Relaxed structures: GeAs2Te4

Biaxial strain was applied to GeAs2Te4 in the (0001) plane. Positive strain is tensile. The atoms and the rest of the lattice relaxed, so that the only stress is the imposed one.

GeAs2Te4 (R-3m), relaxed in r2SCAN+rVV10 (VASP):
{"group": "R-3m", "cell": {"a": 4.089, "c": 40.312}, "sites": [["As", "6c", 0, 0, 0.4225], ["Ge", "3a", 0, 0, 0], ["Te", "6c", 0, 0, 0.128], ["Te", "6c", 0, 0, 0.2901]]}

GeAs2Te4 (R-3m), -1% biaxial strain in the (0001) plane, relaxed in r2SCAN+rVV10 (VASP):
{"group": "R-3m", "cell": {"a": 4.048, "c": 40.764}, "sites": [["As", "6c", 0, 0, 0.4222], ["Ge", "3a", 0, 0, 0], ["Te", "6c", 0, 0, 0.1275], ["Te", "6c", 0, 0, 0.2903]]}

GeAs2Te4 (R-3m), -1% biaxial strain in the (0001) plane, relaxed in rev-vdW-DF2 (VASP):
{"group": "R-3m", "cell": {"a": 4.084, "c": 40.082}, "sites": [["As", "6c", 0, 0, 0.4241], ["Ge", "3a", 0, 0, 0], ["Te", "6c", 0, 0, 0.1305], ["Te", "6c", 0, 0, 0.2891]]}

GeAs2Te4 (R-3m), -0.5% biaxial strain in the (0001) plane, relaxed in r2SCAN+rVV10 (VASP):
{"group": "R-3m", "cell": {"a": 4.069, "c": 40.543}, "sites": [["As", "6c", 0, 0, 0.4223], ["Ge", "3a", 0, 0, 0], ["Te", "6c", 0, 0, 0.1277], ["Te", "6c", 0, 0, 0.2902]]}

GeAs2Te4 (R-3m), -0.5% biaxial strain in the (0001) plane, relaxed in rev-vdW-DF2 (VASP):
{"group": "R-3m", "cell": {"a": 4.105, "c": 39.845}, "sites": [["As", "6c", 0, 0, 0.4243], ["Ge", "3a", 0, 0, 0], ["Te", "6c", 0, 0, 0.1308], ["Te", "6c", 0, 0, 0.289]]}

GeAs2Te4 (R-3m), +0.5% biaxial strain in the (0001) plane, relaxed in r2SCAN+rVV10 (VASP):
{"group": "R-3m", "cell": {"a": 4.11, "c": 40.076}, "sites": [["As", "6c", 0, 0, 0.4227], ["Ge", "3a", 0, 0, 0], ["Te", "6c", 0, 0, 0.1282], ["Te", "6c", 0, 0, 0.29]]}

GeAs2Te4 (R-3m), +0.5% biaxial strain in the (0001) plane, relaxed in rev-vdW-DF2 (VASP):
{"group": "R-3m", "cell": {"a": 4.146, "c": 39.362}, "sites": [["As", "6c", 0, 0, 0.4248], ["Ge", "3a", 0, 0, 0], ["Te", "6c", 0, 0, 0.1314], ["Te", "6c", 0, 0, 0.2887]]}

GeAs2Te4 (R-3m), +1% biaxial strain in the (0001) plane, relaxed in r2SCAN+rVV10 (VASP):
{"group": "R-3m", "cell": {"a": 4.13, "c": 39.852}, "sites": [["As", "6c", 0, 0, 0.4229], ["Ge", "3a", 0, 0, 0], ["Te", "6c", 0, 0, 0.1284], ["Te", "6c", 0, 0, 0.2899]]}

GeAs2Te4 (R-3m), +1% biaxial strain in the (0001) plane, relaxed in rev-vdW-DF2 (VASP):
{"group": "R-3m", "cell": {"a": 4.167, "c": 39.125}, "sites": [["As", "6c", 0, 0, 0.425], ["Ge", "3a", 0, 0, 0], ["Te", "6c", 0, 0, 0.1316], ["Te", "6c", 0, 0, 0.2886]]}

GeAs2Te4 (R-3m), +1% biaxial strain in the (0001) plane, other dimensions held, relaxed in r2SCAN+rVV10 (VASP):
{"group": "R-3m", "cell": {"a": 4.13, "c": 40.312}, "sites": [["As", "6c", 0, 0, 0.4222], ["Ge", "3a", 0, 0, 0], ["Te", "6c", 0, 0, 0.1274], ["Te", "6c", 0, 0, 0.2902]]}

GeAs2Te4 (R-3m), +1% biaxial strain in the (0001) plane, other dimensions held, relaxed in rev-vdW-DF2 (VASP):
{"group": "R-3m", "cell": {"a": 4.167, "c": 39.605}, "sites": [["As", "6c", 0, 0, 0.4244], ["Ge", "3a", 0, 0, 0], ["Te", "6c", 0, 0, 0.1306], ["Te", "6c", 0, 0, 0.2889]]}
